Relaxed structures from a DFT study of interstitial Ta in TiO2 (I41/amd)

They can include metastable forms and reference structures, such as a clean host or a free molecule. Learned potentials proposed many of the starting structures, and made any amorphous part.

A periodic cell (O96TaTi48, charge +5), relaxed in r2SCAN:
145
Lattice="0 -7.5551 9.58 0 7.5551 9.58 -11.3326 -7.5551 0" pbc="T T T"
O -3.819 -2.835 0.896
Ti -11.12 -8.33 1.222
Ti -7.653 -4.726 1.177
O -1.887 -1.102 1.456
O -5.749 -4.743 1.589
O -3.762 -4.792 3.129
O -3.763 -0.877 3.132
O -0.015 -0.874 3.131
O -7.574 -4.715 3.19
Ti -9.389 -8.486 3.623
Ti -9.475 -4.735 3.601
Ti -5.727 -4.729 3.62
Ti -1.889 -0.92 3.645
O -1.885 -2.835 3.902
O -9.445 -6.603 3.995
O -5.661 -6.616 3.99
O -5.611 -2.834 3.96
O -1.89 0.965 3.992
O -1.889 -4.727 5.53
O -1.887 -0.949 5.536
O -9.44 -8.497 5.562
O -9.484 -4.721 5.589
O -5.685 -4.726 5.56
O -5.673 -0.945 5.563
O -1.89 2.833 5.618
Ti -9.488 -10.385 5.934
Ti -9.32 -2.832 5.912
Ti -5.621 -2.835 5.932
Ti -1.887 -2.84 5.937
Ti -9.431 -6.601 5.992
Ti -5.675 -6.619 5.99
Ti -1.888 0.977 6.002
O -7.514 -2.83 6.346
O -3.758 -2.844 6.343
O -0.019 -2.843 6.346
O -7.554 -6.619 6.38
O -3.772 -6.569 6.39
O -3.77 0.899 6.396
O -0.006 0.903 6.393
O -0.031 4.722 6.464
O -9.494 -10.385 7.931
O -5.614 -2.833 7.929
O -1.888 -2.838 7.913
O -1.887 -6.709 7.973
O -9.441 -6.584 7.966
O -5.664 -6.64 7.965
O -9.315 -2.847 7.963
O -5.666 0.966 7.97
O -1.887 1.033 7.98
Ti -11.329 -6.621 8.343
Ti -3.778 -6.611 8.343
Ti -11.062 -2.835 8.286
Ti -3.747 -2.841 8.342
Ti -0.028 -2.838 8.343
Ti -3.777 0.929 8.346
Ti -7.686 -10.389 8.402
Ti -7.554 -6.616 8.375
Ti -7.423 -2.839 8.403
Ti -7.55 0.94 8.38
O -1.889 4.716 8.368
O -7.609 -8.502 8.785
O -3.866 -8.531 8.83
O -11.248 -4.702 8.832
O -7.485 -4.725 8.782
O -3.752 -4.732 8.772
O -0.025 -4.73 8.772
O -11.242 -0.973 8.828
O -7.498 -0.948 8.783
O -3.747 -0.948 8.772
O -0.027 -0.945 8.772
O -3.86 2.853 8.835
Ta -1.887 4.715 10.244
O -3.778 -2.841 10.333
O 0 -2.839 10.334
O -7.624 -10.389 10.364
O -7.564 -6.612 10.36
O -3.736 -6.577 10.37
O -0.034 -6.576 10.371
O -7.482 -2.835 10.359
O -7.551 0.944 10.36
O -3.754 0.895 10.374
O -0.017 0.898 10.373
O -11.286 -2.834 10.473
Ti -7.648 -8.49 10.76
Ti -3.99 -8.33 10.804
Ti -11.113 -4.902 10.801
Ti -7.459 -4.733 10.758
Ti -3.755 -4.685 10.767
Ti -0.024 -4.684 10.767
Ti -3.753 -0.998 10.769
Ti -0.018 -0.997 10.768
Ti -7.463 -0.933 10.759
Ti -3.996 2.652 10.8
O -1.886 2.975 11.036
O -9.483 -12.307 11.189
O -9.479 -8.485 11.191
O -5.747 -8.471 11.173
O -5.627 -4.758 11.191
O -9.358 -4.739 11.17
O -1.888 -4.702 11.195
O -1.886 -0.975 11.192
O -9.363 -0.92 11.172
O -5.629 -0.927 11.188
O -0.01 2.76 12.71
O -7.572 -8.507 12.771
O -7.533 -4.717 12.769
O -3.764 -4.679 12.767
O -0.013 -4.677 12.768
O -3.763 -0.995 12.765
O -0.011 -0.993 12.767
O -7.537 -0.95 12.77
Ti -9.468 -8.485 13.182
Ti -5.72 -8.491 13.203
Ti -9.387 -4.729 13.204
Ti -5.638 -4.74 13.184
Ti -1.891 -4.742 13.17
Ti -5.638 -0.926 13.177
Ti -1.886 -0.933 13.167
Ti -1.89 2.796 13.219
O -9.499 -2.832 13.541
O -9.407 -10.39 13.578
O -9.443 -6.618 13.574
O -5.663 -6.607 13.578
O -5.7 -2.835 13.576
O -1.887 -2.836 13.641
O -1.886 0.919 13.563
O -9.426 -4.723 15.142
O -9.486 -8.502 15.169
O -5.624 -4.721 15.171
O -5.619 -0.947 15.166
O -1.889 -0.947 15.195
Ti -5.784 -2.831 15.488
Ti -1.887 -2.834 15.503
Ti -9.43 -6.618 15.571
Ti -5.676 -6.603 15.573
Ti -1.888 0.908 15.583
O -7.592 -2.826 15.93
O -7.553 -6.617 15.962
O -3.745 -2.834 16.047
O -0.003 0.985 15.97
O -9.442 -6.637 17.547
O -5.796 -2.843 17.544
Ti -11.324 -6.606 17.921
Ti -4.05 -2.839 17.863
O -7.621 -4.721 18.364

A periodic cell (O48TaTi24, charge +5), relaxed in r2SCAN:
73
Lattice="0 0 9.58 -7.5551 7.5551 0 -9.4438 -1.8888 4.79" pbc="T T T"
Ti -3.733 2.875 1.203
Ti -7.551 6.629 1.235
O -5.64 2.853 1.656
O -9.423 6.683 1.657
O -7.651 3.021 3.212
O -7.528 6.458 3.23
O -11.321 6.737 3.212
O -3.767 2.684 3.391
Ti -5.93 2.813 3.502
Ti -5.644 -0.928 3.577
Ti -9.418 6.632 3.613
Ti -9.514 2.875 3.688
O -9.42 0.962 4.008
O -5.828 0.973 4.007
O -1.657 0.974 4.018
O -13.214 4.749 4.028
O -9.542 4.758 4.05
O -5.396 4.644 4.144
Ta -3.768 3.163 5.243
O -9.441 -0.929 5.608
O -5.528 -0.932 5.594
O -9.467 2.843 5.6
O -13.255 2.855 5.63
O -5.68 2.857 5.641
O -9.57 6.632 5.631
Ti -9.366 0.937 5.918
Ti -5.725 0.854 5.973
Ti -1.755 0.865 6.01
Ti -9.567 4.724 6.012
Ti -13.249 4.756 6.029
Ti -5.91 4.907 6.087
O -3.756 1.382 6.163
O -7.524 0.93 6.396
O -15.11 4.779 6.421
O -7.671 4.8 6.419
O -11.303 0.966 6.455
O -11.375 4.688 6.464
O -5.566 0.897 7.921
O -1.914 0.931 7.94
O -9.297 1.106 8.002
O -9.505 4.588 8.045
O -13.24 4.771 8.007
O -5.691 4.797 7.98
Ti -11.023 0.919 8.307
Ti -7.404 0.931 8.423
Ti -15.101 4.736 8.403
Ti -11.392 4.758 8.433
Ti -7.662 4.757 8.446
Ti -3.724 0.963 8.47
O -7.552 -0.935 8.798
O -7.421 2.855 8.799
O -11.317 6.624 8.803
O -7.608 6.627 8.814
O -3.759 2.874 8.861
O -11.63 2.756 8.958
O -11.31 0.967 10.428
O -7.468 0.961 10.38
O -3.758 0.982 10.375
O -7.586 4.742 10.387
O -15.163 4.767 10.393
O -11.244 4.783 10.421
Ti -7.527 2.869 10.696
Ti -7.509 -0.891 10.807
Ti -11.293 6.672 10.834
Ti -11.122 3.023 10.876
O -5.639 -0.953 11.201
O -9.405 -0.905 11.209
O -13.227 2.8 11.189
O -9.376 2.779 11.175
O -7.551 -0.968 12.785
O -11.356 2.889 12.77
Ti -9.407 -0.957 13.2
Ti -13.285 2.905 13.267

A periodic cell (O48TaTi24, charge +5), relaxed in HSE06:
73
Lattice="0 0 9.58 -7.5551 7.5551 0 -9.4438 -1.8888 4.79" pbc="T T T"
Ti -3.691 2.886 1.206
Ti -7.337 6.801 1.2
O -9.45 6.477 1.505
O -5.587 2.795 1.614
O -7.558 2.753 3.124
O -11.329 6.687 3.121
O -7.574 6.673 3.113
O -3.762 2.861 3.189
Ti -5.718 -0.918 3.618
Ti -9.403 2.707 3.608
Ti -5.619 2.806 3.617
Ti -9.491 6.734 3.61
O -9.437 4.724 3.949
O -9.455 0.915 3.978
O -5.662 0.944 4.016
O -1.876 0.974 3.981
O -13.148 4.731 4.009
O -5.726 4.714 4.008
O -9.425 2.83 5.508
O -9.482 6.617 5.511
O -9.463 -0.896 5.585
O -5.631 -0.941 5.571
O -5.719 2.834 5.57
O -13.169 2.855 5.561
Ti -9.443 4.722 5.769
Ti -5.711 4.691 5.91
Ti -13.177 4.755 5.913
Ti -5.667 0.946 5.999
Ti -1.927 0.921 6.015
Ti -9.407 0.97 6.018
O -7.553 0.93 6.405
O -11.303 0.983 6.417
O -3.784 0.982 6.406
O -15.037 4.769 6.369
O -11.241 4.731 6.484
O -7.653 4.718 6.489
O -5.666 0.936 7.964
O -1.907 0.859 7.962
O -9.427 1.014 7.963
O -13.29 4.705 7.965
O -5.601 4.745 7.965
Ti -11.559 4.745 8.323
Ti -7.33 4.697 8.33
Ti -7.541 0.927 8.363
Ti -11.31 0.982 8.356
Ti -3.791 0.963 8.362
Ti -15.188 4.737 8.421
O -9.447 4.721 8.494
O -7.574 -0.95 8.803
O -7.449 2.842 8.848
O -3.755 2.839 8.802
O -11.399 2.855 8.852
O -11.434 6.601 8.851
O -7.494 6.59 8.858
Ta -9.443 4.726 10.346
O -11.319 0.902 10.374
O -7.596 0.901 10.372
O -3.745 0.995 10.374
O -15.182 4.703 10.352
O -11.381 4.728 10.467
O -7.507 4.719 10.469
Ti -7.644 -0.993 10.781
Ti -4.012 -0.745 10.788
Ti -11.555 2.649 10.774
Ti -7.327 2.639 10.791
O -9.44 2.973 11.085
O -9.478 -0.964 11.207
O -5.752 -0.896 11.193
O -13.299 2.792 11.159
O -11.316 2.77 12.69
O -7.572 -0.983 12.769
Ti -9.469 -0.985 13.145
Ti -13.146 2.817 13.215

A periodic cell (O48TaTi24, charge +4, net moment 1 μB), relaxed in HSE06:
73
Lattice="0 0 9.58 -7.5551 7.5551 0 -9.4438 -1.8888 4.79" pbc="T T T"
Ti -3.819 2.821 1.219
Ti -7.423 6.66 1.333
O -9.495 6.729 1.512
O -5.714 2.963 1.608
O -7.565 2.815 3.184
O -3.805 2.783 3.159
O -11.382 6.59 3.179
O -7.595 6.582 3.248
Ti -9.419 2.793 3.588
Ti -5.69 2.818 3.589
Ti -5.724 -0.939 3.704
Ti -9.471 6.555 3.655
O -9.53 0.938 4.017
O -5.688 0.937 4.026
O -1.931 0.922 4.04
O -13.237 4.706 4.043
O -9.457 4.698 4.017
O -5.634 4.705 4.031
O -9.463 6.578 5.548
O -5.67 -0.951 5.596
O -9.344 -0.946 5.585
O -13.168 2.8 5.56
O -9.455 2.81 5.583
O -5.604 2.818 5.581
Ti -1.93 0.946 5.9
Ti -9.421 4.646 5.945
Ti -5.556 4.704 5.944
Ti -9.472 0.925 6.033
Ti -5.699 0.968 6.002
Ti -13.23 4.682 5.955
O -11.349 0.87 6.416
O -7.548 0.969 6.423
O -7.537 4.628 6.417
O -11.335 4.66 6.444
O -3.715 0.97 6.492
O -15.029 4.599 6.477
O -9.463 0.938 7.975
O -5.683 0.894 7.98
O -5.55 4.62 7.962
O -9.43 4.785 7.993
O -13.267 4.759 8.057
O -1.875 0.506 8.306
Ti -7.307 4.55 8.281
Ti -11.535 4.567 8.329
Ti -11.378 0.916 8.36
Ti -7.594 0.896 8.387
Ti -3.893 1.011 8.404
Ti -15.165 4.694 8.463
O -7.478 6.567 8.668
O -7.621 -0.954 8.832
O -11.39 2.787 8.782
O -7.485 2.789 8.808
O -3.664 2.801 8.794
O -11.321 6.589 8.806
Ta -9.377 6.277 9.201
O -7.875 4.815 10.213
O -11.076 4.781 10.266
O -11.346 0.948 10.369
O -7.583 0.946 10.386
O -3.987 0.927 10.394
O -15.22 4.71 10.392
Ti -7.687 -0.943 10.77
Ti -11.284 2.817 10.764
Ti -7.586 2.817 10.771
Ti -11.616 6.649 10.9
O -5.794 -1.059 11.197
O -9.435 2.786 11.206
O -13.166 2.952 11.16
O -9.543 -0.883 11.272
O -11.303 2.852 12.736
O -7.57 -0.924 12.783
Ti -9.359 -0.869 13.211
Ti -13.102 2.832 13.193

A periodic cell (O48TaTi24, charge +3), relaxed in HSE06:
73
Lattice="0 0 9.58 -7.5551 7.5551 0 -9.4438 -1.8888 4.79" pbc="T T T"
Ti -3.805 2.845 1.213
Ti -7.465 6.68 1.336
O -5.712 2.969 1.606
O -9.486 6.784 1.612
O -7.569 2.798 3.185
O -3.803 2.778 3.16
O -11.38 6.576 3.248
O -7.566 6.569 3.241
Ti -9.438 2.761 3.579
Ti -5.691 2.824 3.591
Ti -9.476 6.568 3.646
Ti -5.713 -0.944 3.671
O -9.557 0.903 4.02
O -5.691 0.937 4.03
O -1.906 0.931 4.045
O -13.271 4.706 4.026
O -9.44 4.691 3.994
O -5.645 4.703 4.027
O -13.186 2.81 5.542
O -5.686 -0.951 5.601
O -9.372 -0.946 5.616
O -9.444 2.803 5.566
O -5.604 2.821 5.576
O -9.452 6.577 5.553
Ti -1.914 0.936 5.903
Ti -13.247 4.697 5.947
Ti -9.415 4.652 5.905
Ti -5.569 4.711 5.948
Ti -9.465 0.929 6.031
Ti -5.692 0.96 5.996
O -11.346 0.913 6.425
O -7.551 0.974 6.423
O -15.088 4.637 6.434
O -11.34 4.704 6.384
O -7.527 4.682 6.381
O -3.713 0.963 6.491
O -5.57 4.599 7.931
O -9.422 4.665 7.943
O -5.682 0.925 7.977
O -9.46 0.956 7.986
O -13.275 4.673 7.977
O -1.905 0.375 8.309
Ti -11.475 4.631 8.27
Ti -7.384 4.599 8.264
Ti -7.589 0.915 8.399
Ti -11.377 0.951 8.375
Ti -3.889 0.971 8.411
Ti -15.127 4.707 8.449
O -7.581 -0.945 8.828
O -11.418 2.816 8.792
O -7.47 2.814 8.823
O -3.66 2.792 8.785
O -7.426 6.541 8.781
O -11.482 6.562 8.82
Ta -9.45 6.156 9.27
O -10.947 4.807 10.258
O -7.945 4.81 10.265
O -7.578 0.949 10.383
O -11.352 0.956 10.371
O -3.929 0.954 10.406
O -15.187 4.725 10.382
Ti -11.285 2.835 10.749
Ti -7.616 -0.939 10.789
Ti -7.583 2.833 10.774
Ti -11.49 6.698 10.908
O -13.158 2.977 11.148
O -5.762 -1.022 11.238
O -9.438 2.74 11.205
O -9.548 -0.9 11.289
O -11.312 2.862 12.731
O -7.592 -0.931 12.794
Ti -9.384 -0.938 13.216
Ti -13.141 2.826 13.171

A periodic cell (O48TaTi24, charge +4, net moment 1 μB), relaxed in HSE06:
73
Lattice="0 0 9.58 -7.5551 7.5551 0 -9.4438 -1.8888 4.79" pbc="T T T"
Ti -3.688 2.876 1.199
Ti -7.335 6.788 1.224
O -9.443 6.443 1.495
O -5.579 2.768 1.621
O -7.562 2.749 3.143
O -11.326 6.677 3.124
O -7.58 6.688 3.133
O -3.764 2.863 3.193
Ti -5.718 -0.911 3.624
Ti -9.424 2.729 3.62
Ti -5.622 2.83 3.632
Ti -9.491 6.716 3.627
O -9.455 0.918 3.987
O -5.663 0.945 4.023
O -1.887 0.974 3.99
O -13.137 4.733 4.006
O -9.428 4.728 3.974
O -5.728 4.718 3.996
O -9.451 2.828 5.518
O -9.503 6.624 5.522
O -9.467 -0.891 5.598
O -5.642 -0.938 5.571
O -13.209 2.847 5.555
O -5.7 2.832 5.571
Ti -9.427 4.726 5.809
Ti -13.166 4.743 5.909
Ti -5.674 0.947 6.003
Ti -1.93 0.935 6.015
Ti -9.409 0.968 6.019
Ti -5.733 4.693 5.963
O -11.309 0.989 6.419
O -7.555 0.951 6.416
O -3.79 0.977 6.412
O -7.637 4.728 6.388
O -15.034 4.796 6.375
O -11.28 4.729 6.457
O -5.567 4.743 7.91
O -1.913 0.882 7.964
O -9.436 0.988 7.965
O -5.677 0.953 7.973
O -13.296 4.691 7.963
Ti -11.544 4.737 8.319
O -9.494 4.723 8.337
Ti -7.426 4.699 8.333
Ti -7.557 0.937 8.387
Ti -11.321 0.986 8.369
Ti -3.8 0.957 8.369
Ti -15.177 4.724 8.434
O -7.572 -0.946 8.82
O -3.748 2.832 8.807
O -11.383 2.85 8.836
O -11.44 6.605 8.837
O -7.517 2.826 8.878
O -7.559 6.604 8.883
Ta -9.372 4.73 10.226
O -11.302 0.909 10.376
O -7.598 0.893 10.398
O -3.733 0.975 10.377
O -15.157 4.702 10.356
O -11.344 4.729 10.437
O -7.455 4.722 10.559
Ti -7.646 -0.996 10.789
Ti -3.995 -0.782 10.787
Ti -11.527 2.685 10.784
Ti -7.325 2.65 10.817
O -13.266 2.808 11.125
O -9.424 3.015 11.073
O -9.478 -0.985 11.215
O -5.741 -0.911 11.197
O -11.302 2.776 12.688
O -7.575 -0.994 12.781
Ti -9.479 -0.983 13.165
Ti -13.2 2.818 13.193

A periodic cell (O48TaTi24, charge +1), relaxed in HSE06:
73
Lattice="0 0 9.58 -7.5551 7.5551 0 -9.4438 -1.8888 4.79" pbc="T T T"
Ti -3.752 2.837 1.204
Ti -7.435 6.664 1.227
O -9.446 6.507 1.528
O -5.615 2.771 1.639
O -7.571 2.817 3.166
O -3.77 2.843 3.198
O -11.322 6.613 3.17
O -7.572 6.62 3.164
Ti -5.689 -0.943 3.62
Ti -9.432 2.736 3.649
Ti -5.643 2.821 3.624
Ti -9.457 6.706 3.652
O -9.452 0.932 3.985
O -5.664 0.947 4.022
O -1.885 0.963 3.992
O -13.197 4.731 4.01
O -9.436 4.728 3.996
O -5.686 4.719 4.006
O -9.436 2.816 5.544
O -9.452 -0.923 5.576
O -5.645 -0.934 5.576
O -13.235 2.842 5.576
O -5.706 2.827 5.574
O -9.461 6.63 5.551
Ti -9.444 4.727 5.845
Ti -9.431 0.909 6.014
Ti -5.667 0.945 6
Ti -1.908 0.988 6.012
Ti -13.204 4.73 5.972
Ti -5.688 4.715 5.978
O -7.555 0.941 6.41
O -11.321 0.976 6.411
O -3.78 0.961 6.405
O -11.287 4.728 6.382
O -7.602 4.728 6.384
O -15.068 4.809 6.4
O -13.263 4.701 7.943
O -5.631 4.759 7.943
O -9.44 0.937 7.961
O -5.672 0.938 7.969
O -1.903 0.957 7.963
O -9.445 4.707 8.167
Ti -11.386 4.733 8.343
Ti -7.502 4.699 8.347
Ti -7.541 0.94 8.382
Ti -3.773 0.938 8.385
Ti -11.323 0.999 8.37
Ti -15.098 4.724 8.411
O -7.558 -0.948 8.821
O -11.317 2.827 8.807
O -7.537 2.812 8.808
O -3.783 2.846 8.813
O -11.34 6.635 8.802
O -7.598 6.617 8.815
Ta -9.453 4.735 10.177
O -11.319 0.928 10.368
O -7.584 0.926 10.377
O -3.756 0.968 10.366
O -15.099 4.711 10.367
O -11.56 4.722 10.422
O -7.353 4.721 10.425
Ti -7.583 -0.952 10.787
Ti -11.457 2.79 10.803
Ti -7.428 2.758 10.794
Ti -11.453 6.677 10.795
O -9.434 2.964 11.096
O -9.456 -0.97 11.205
O -5.721 -0.867 11.228
O -13.266 2.745 11.189
O -11.319 2.843 12.74
O -7.571 -0.975 12.787
Ti -9.448 -1.002 13.161
Ti -13.226 2.819 13.2

A periodic cell (O48TaTi24, charge +5), relaxed in DD-RSH-CAM:
73
Lattice="0 0 9.58 -7.5551 7.5551 0 -9.4438 -1.8888 4.79" pbc="T T T"
Ti -3.695 2.881 1.203
Ti -7.332 6.802 1.196
O -9.447 6.465 1.514
O -5.59 2.804 1.624
O -7.561 2.751 3.114
O -11.328 6.689 3.114
O -7.57 6.675 3.103
O -3.763 2.858 3.176
Ti -5.717 -0.917 3.621
Ti -9.407 2.702 3.609
Ti -5.62 2.805 3.619
Ti -9.487 6.739 3.61
O -9.457 0.915 3.989
O -5.664 0.945 4.027
O -1.876 0.975 3.991
O -13.153 4.731 4.021
O -9.439 4.724 3.955
O -5.728 4.715 4.02
O -9.428 2.828 5.496
O -13.164 2.853 5.55
O -9.474 6.619 5.499
O -9.448 -0.897 5.577
O -5.637 -0.942 5.561
O -5.708 2.834 5.56
Ti -9.443 4.722 5.77
Ti -5.707 4.693 5.914
Ti -13.181 4.754 5.916
Ti -5.668 0.946 6
Ti -1.926 0.923 6.017
Ti -9.408 0.968 6.018
O -7.553 0.941 6.417
O -11.307 0.975 6.425
O -3.784 0.964 6.418
O -15.036 4.761 6.377
O -11.234 4.734 6.495
O -7.657 4.715 6.497
O -5.667 0.939 7.952
O -1.905 0.869 7.952
O -9.43 1.011 7.952
O -13.285 4.71 7.954
O -5.604 4.739 7.954
Ti -11.557 4.745 8.329
Ti -7.331 4.697 8.332
Ti -7.542 0.928 8.362
Ti -11.316 0.978 8.354
Ti -3.792 0.963 8.36
Ti -15.184 4.741 8.422
O -9.447 4.721 8.512
O -7.577 -0.949 8.813
O -3.754 2.839 8.811
O -7.454 2.842 8.856
O -11.401 2.852 8.859
O -11.431 6.602 8.86
O -7.491 6.594 8.862
O -15.181 4.705 10.341
O -11.334 0.901 10.365
O -7.58 0.901 10.363
O -3.76 0.992 10.364
Ta -9.443 4.725 10.351
O -7.517 4.719 10.45
O -11.37 4.726 10.451
Ti -7.641 -0.99 10.781
Ti -4.016 -0.744 10.79
Ti -11.56 2.646 10.773
Ti -7.323 2.639 10.79
O -9.443 2.984 11.095
O -9.474 -0.962 11.216
O -5.748 -0.908 11.204
O -13.298 2.799 11.165
O -11.32 2.769 12.682
O -7.572 -0.976 12.758
Ti -9.463 -0.979 13.144
Ti -13.15 2.815 13.212

A periodic cell (O48TaTi24, charge +4, net moment 1 μB), relaxed in DD-RSH-CAM:
73
Lattice="0 0 9.58 -7.5551 7.5551 0 -9.4438 -1.8888 4.79" pbc="T T T"
Ti -3.808 2.818 1.235
Ti -7.425 6.559 1.263
O -5.681 2.814 1.64
O -11.271 6.589 3.118
O -7.562 2.811 3.174
O -3.795 2.824 3.18
O -7.648 6.585 3.22
Ti -9.42 2.833 3.58
Ti -5.682 2.816 3.599
Ti -5.616 -0.945 3.692
Ti -9.425 6.598 3.81
O -5.643 0.927 4.037
O -9.441 0.976 4.01
O -5.692 4.698 4.038
O -1.939 0.935 4.095
O -13.188 4.712 4.055
O -9.451 4.695 4.098
O -9.449 -0.963 5.497
O -5.597 -0.956 5.58
O -13.21 2.81 5.575
O -9.469 2.785 5.604
O -5.682 2.808 5.568
O -9.444 6.593 5.631
Ti -9.483 0.887 6.015
Ti -5.726 0.954 5.973
Ti -1.938 1.036 5.983
Ti -9.429 4.588 5.979
Ti -13.206 4.682 5.994
Ti -5.633 4.696 5.97
O -11.362 0.874 6.436
O -7.583 0.885 6.41
O -3.779 1.003 6.481
O -11.308 4.636 6.505
O -7.575 4.609 6.466
O -15.004 4.726 6.502
O -9.485 0.873 7.956
O -5.747 0.935 7.969
O -5.593 4.652 7.968
O -1.907 0.756 8.094
O -13.264 4.662 8.052
O -9.43 4.883 8.111
Ti -11.377 0.912 8.374
Ti -7.652 0.868 8.384
Ti -4.01 1.096 8.387
Ti -11.536 4.532 8.397
Ti -7.334 4.5 8.369
Ti -15.178 4.672 8.425
O -7.491 6.585 8.629
O -11.345 6.588 8.744
O -7.603 -0.989 8.838
O -11.314 2.767 8.819
O -7.582 2.751 8.785
O -3.767 2.842 8.813
Ta -9.394 6.602 8.916
O -3.887 0.915 10.324
O -11.407 4.713 10.336
O -7.503 4.667 10.292
O -11.339 0.947 10.397
O -7.592 0.914 10.351
O -15.175 4.691 10.387
Ti -7.628 -0.965 10.744
Ti -11.337 2.841 10.822
Ti -7.565 2.792 10.803
O -9.501 6.584 10.772
Ti -11.563 6.6 10.856
O -5.745 -0.978 11.221
O -13.216 2.836 11.209
O -9.445 2.869 11.228
O -9.468 -0.891 11.279
O -7.482 -0.921 12.802
O -11.32 2.831 12.755
Ti -9.214 -0.787 13.18
Ti -13.15 2.854 13.197

A periodic cell (O48TaTi24, charge +3), relaxed in DD-RSH-CAM:
73
Lattice="0 0 9.58 -7.5551 7.5551 0 -9.4438 -1.8888 4.79" pbc="T T T"
Ti -3.806 2.846 1.214
Ti -7.471 6.678 1.329
O -5.712 2.938 1.618
O -9.483 6.755 1.62
O -7.571 2.805 3.172
O -3.803 2.795 3.153
O -11.383 6.583 3.238
O -7.565 6.578 3.239
Ti -9.438 2.763 3.583
Ti -5.693 2.821 3.591
Ti -9.476 6.562 3.643
Ti -5.708 -0.947 3.667
O -9.53 0.907 4.03
O -5.693 0.937 4.043
O -1.913 0.931 4.045
O -13.252 4.705 4.033
O -9.446 4.691 4.01
O -5.657 4.704 4.034
O -13.203 2.81 5.535
O -9.455 6.577 5.54
O -9.391 -0.947 5.606
O -5.679 -0.949 5.589
O -9.444 2.806 5.559
O -5.614 2.819 5.568
Ti -1.911 0.935 5.891
Ti -13.249 4.698 5.949
Ti -9.419 4.652 5.921
Ti -5.575 4.705 5.949
Ti -9.466 0.931 6.027
Ti -5.696 0.96 5.997
O -11.346 0.923 6.431
O -7.551 0.962 6.433
O -15.087 4.652 6.447
O -11.343 4.695 6.399
O -7.528 4.679 6.394
O -3.701 0.972 6.503
O -5.576 4.625 7.925
O -9.426 4.689 7.94
O -9.458 0.95 7.969
O -5.682 0.926 7.967
O -13.272 4.671 7.97
O -1.903 0.393 8.32
Ti -11.483 4.626 8.285
Ti -7.382 4.598 8.275
Ti -7.588 0.91 8.397
Ti -11.375 0.953 8.368
Ti -3.888 0.974 8.41
Ti -15.132 4.705 8.447
O -7.578 -0.945 8.844
O -11.407 2.816 8.801
O -7.473 2.812 8.828
O -3.685 2.797 8.798
O -11.472 6.572 8.817
O -7.434 6.553 8.78
Ta -9.449 6.174 9.262
O -10.98 4.807 10.243
O -7.919 4.809 10.246
O -7.593 0.946 10.374
O -11.335 0.957 10.351
O -3.902 0.952 10.397
O -15.167 4.723 10.373
Ti -7.608 -0.944 10.795
Ti -11.284 2.82 10.752
Ti -7.587 2.816 10.775
Ti -11.482 6.698 10.903
O -5.76 -0.998 11.246
O -9.439 2.761 11.214
O -13.16 2.943 11.159
O -9.552 -0.91 11.297
O -11.313 2.844 12.724
O -7.59 -0.945 12.784
Ti -9.379 -0.937 13.214
Ti -13.142 2.825 13.17

A periodic cell (O48TaTi24, charge +1), relaxed in DD-RSH-CAM:
73
Lattice="0 0 9.58 -7.5551 7.5551 0 -9.4438 -1.8888 4.79" pbc="T T T"
Ti -3.754 2.839 1.203
Ti -7.441 6.662 1.221
O -9.448 6.51 1.53
O -5.618 2.776 1.651
O -7.569 2.815 3.156
O -3.765 2.842 3.188
O -11.32 6.619 3.158
O -7.572 6.621 3.152
Ti -5.69 -0.943 3.617
Ti -9.434 2.742 3.644
Ti -5.64 2.822 3.62
Ti -9.454 6.7 3.645
O -9.452 0.934 3.998
O -5.663 0.946 4.031
O -1.884 0.958 4.004
O -13.204 4.729 4.02
O -9.438 4.726 4.013
O -5.681 4.717 4.017
O -9.439 2.821 5.531
O -9.456 6.626 5.535
O -9.448 -0.922 5.567
O -5.65 -0.935 5.565
O -13.231 2.843 5.564
O -5.698 2.829 5.563
Ti -9.445 4.727 5.861
Ti -9.432 0.911 6.012
Ti -5.668 0.945 5.998
Ti -1.907 0.987 6.012
Ti -13.209 4.73 5.974
Ti -5.685 4.717 5.979
O -7.557 0.941 6.419
O -11.323 0.966 6.422
O -3.781 0.958 6.417
O -11.288 4.729 6.394
O -7.602 4.725 6.396
O -15.073 4.799 6.413
O -9.438 0.939 7.95
O -13.258 4.704 7.933
O -5.635 4.746 7.934
O -5.67 0.942 7.958
O -1.901 0.95 7.952
O -9.445 4.714 8.177
Ti -11.385 4.731 8.347
Ti -7.504 4.702 8.35
Ti -7.543 0.939 8.382
Ti -3.775 0.938 8.386
Ti -11.323 0.991 8.373
Ti -15.096 4.722 8.407
O -7.558 -0.95 8.828
O -11.318 2.825 8.817
O -7.542 2.812 8.819
O -3.778 2.844 8.822
O -11.345 6.632 8.814
O -7.583 6.618 8.823
Ta -9.454 4.733 10.192
O -11.329 0.928 10.358
O -7.571 0.927 10.364
O -3.766 0.968 10.357
O -15.106 4.714 10.355
O -11.555 4.724 10.412
O -7.354 4.722 10.414
Ti -7.583 -0.95 10.786
Ti -11.453 2.794 10.799
Ti -7.434 2.764 10.792
Ti -11.451 6.674 10.792
O -9.435 2.954 11.103
O -9.457 -0.958 11.215
O -5.721 -0.876 11.237
O -13.264 2.758 11.201
O -11.317 2.838 12.729
O -7.572 -0.965 12.774
Ti -9.448 -0.995 13.164
Ti -13.23 2.821 13.195
